Relaxed structures: WMo

Biaxial strain was applied to WMo in the (001) plane. Positive strain is tensile. Indices refer to the conventional cell of the ordered crystal (P2/m). On the cubic axes of the simpler crystal in which Mo and W aren't told apart, (001) is of the type {211}. The atoms and the rest of the lattice relaxed, so that the only stress is the imposed one.

WMo (P2/m), relaxed in PBEsol (VASP):
{"group": "P2/m", "cell": {"a": 2.723, "b": 4.445, "c": 7.703, "beta": 90.08}, "sites": [["Mo", "1e", 0.5, 0.5, 0], ["Mo", "2m", 0.169, 0, 0.1658], ["W", "1g", 0.5, 0, 0.5], ["W", "2n", 0.1644, 0.5, 0.6676]]}

WMo (P2/m), +1% biaxial strain in the (001) plane, relaxed in PBEsol (VASP):
{"group": "P2/m", "cell": {"a": 2.751, "b": 4.489, "c": 7.638, "beta": 90.13}, "sites": [["Mo", "1e", 0.5, 0.5, 0], ["Mo", "2m", 0.1685, 0, 0.166], ["W", "1g", 0.5, 0, 0.5], ["W", "2n", 0.1649, 0.5, 0.6675]]}

WMo (P2/m), +2% biaxial strain in the (001) plane, relaxed in PBEsol (VASP):
{"group": "P2/m", "cell": {"a": 2.778, "b": 4.534, "c": 7.575, "beta": 90.14}, "sites": [["Mo", "1e", 0.5, 0.5, 0], ["Mo", "2m", 0.168, 0, 0.1661], ["W", "1g", 0.5, 0, 0.5], ["W", "2n", 0.1653, 0.5, 0.6674]]}

WMo (P2/m), +3% biaxial strain in the (001) plane, relaxed in PBEsol (VASP):
{"group": "P2/m", "cell": {"a": 2.805, "b": 4.578, "c": 7.513, "beta": 90.14}, "sites": [["Mo", "1e", 0.5, 0.5, 0], ["Mo", "2m", 0.1677, 0, 0.1661], ["W", "1g", 0.5, 0, 0.5], ["W", "2n", 0.1657, 0.5, 0.6674]]}

WMo (P2/m), +3% biaxial strain in the (001) plane, other dimensions held, relaxed in PBEsol (VASP):
{"group": "P2/m", "cell": {"a": 2.805, "b": 4.578, "c": 7.703, "beta": 90.08}, "sites": [["Mo", "1e", 0.5, 0.5, 0], ["Mo", "2m", 0.1682, 0, 0.1664], ["W", "1g", 0.5, 0, 0.5], ["W", "2n", 0.1653, 0.5, 0.6671]]}
